Relaxed structures: TiO

Biaxial strain was applied to TiO in the (001) plane. Positive strain is tensile. The atoms and the rest of the lattice relaxed, so that the only stress is the imposed one.

TiO (C2/m), relaxed in PBE (Quantum ESPRESSO):
{"group": "C2/m", "cell": {"a": 9.333, "b": 4.168, "c": 5.847, "beta": 107.35}, "sites": [["O", "2b", 0, 0.5, 0], ["O", "4i", 0.1715, 0, 0.3441], ["O", "4i", 0.1727, 0, 0.8315], ["Ti", "2c", 0, 0, 0.5], ["Ti", "4i", 0.1489, 0.5, 0.3254], ["Ti", "4i", 0.162, 0.5, 0.8265]]}

TiO (C2/m), relaxed in TPSS (VASP):
{"group": "C2/m", "cell": {"a": 9.299, "b": 4.157, "c": 5.816, "beta": 107.37}, "sites": [["O", "2b", 0, 0.5, 0], ["O", "4i", 0.1705, 0, 0.3419], ["O", "4i", 0.1717, 0, 0.8326], ["Ti", "2c", 0, 0, 0.5], ["Ti", "4i", 0.1497, 0.5, 0.3272], ["Ti", "4i", 0.1617, 0.5, 0.8262]]}

TiO (C2/m), -1% biaxial strain in the (001) plane, relaxed in PBE (Quantum ESPRESSO):
{"group": "C2/m", "cell": {"a": 9.239, "b": 4.126, "c": 5.889, "beta": 107.27}, "sites": [["O", "2b", 0, 0.5, 0], ["O", "4i", 0.1715, 0, 0.3446], ["O", "4i", 0.1726, 0, 0.8319], ["Ti", "2c", 0, 0, 0.5], ["Ti", "4i", 0.1483, 0.5, 0.3253], ["Ti", "4i", 0.1621, 0.5, 0.8262]]}

TiO (C2/m), -2% biaxial strain in the (001) plane, relaxed in PBE (Quantum ESPRESSO):
{"group": "C2/m", "cell": {"a": 9.145, "b": 4.085, "c": 5.933, "beta": 107.2}, "sites": [["O", "2b", 0, 0.5, 0], ["O", "4i", 0.1717, 0, 0.3453], ["O", "4i", 0.1721, 0, 0.8323], ["Ti", "2c", 0, 0, 0.5], ["Ti", "4i", 0.1479, 0.5, 0.3247], ["Ti", "4i", 0.1623, 0.5, 0.8262]]}

TiO (C2/m), -3% biaxial strain in the (001) plane, relaxed in PBE (Quantum ESPRESSO):
{"group": "C2/m", "cell": {"a": 9.052, "b": 4.043, "c": 5.979, "beta": 107.13}, "sites": [["O", "2b", 0, 0.5, 0], ["O", "4i", 0.1714, 0, 0.8328], ["O", "4i", 0.172, 0, 0.3463], ["Ti", "2c", 0, 0, 0.5], ["Ti", "4i", 0.1476, 0.5, 0.3237], ["Ti", "4i", 0.1629, 0.5, 0.8264]]}

TiO (C2/m), -3% biaxial strain in the (001) plane, relaxed in TPSS (VASP):
{"group": "C2/m", "cell": {"a": 9.02, "b": 4.032, "c": 5.946, "beta": 107.28}, "sites": [["O", "2b", 0, 0.5, 0], ["O", "4i", 0.1703, 0, 0.8341], ["O", "4i", 0.1707, 0, 0.3434], ["Ti", "2c", 0, 0, 0.5], ["Ti", "4i", 0.1489, 0.5, 0.3257], ["Ti", "4i", 0.1626, 0.5, 0.826]]}

TiO (C2/m), -3% biaxial strain in the (001) plane, other dimensions held, relaxed in PBE (Quantum ESPRESSO):
{"group": "C2/m", "cell": {"a": 9.052, "b": 4.043, "c": 5.832, "beta": 106.86}, "sites": [["O", "2b", 0, 0.5, 0], ["O", "4i", 0.1699, 0, 0.3414], ["O", "4i", 0.17, 0, 0.8343], ["Ti", "2c", 0, 0, 0.5], ["Ti", "4i", 0.1496, 0.5, 0.3263], ["Ti", "4i", 0.1622, 0.5, 0.8268]]}
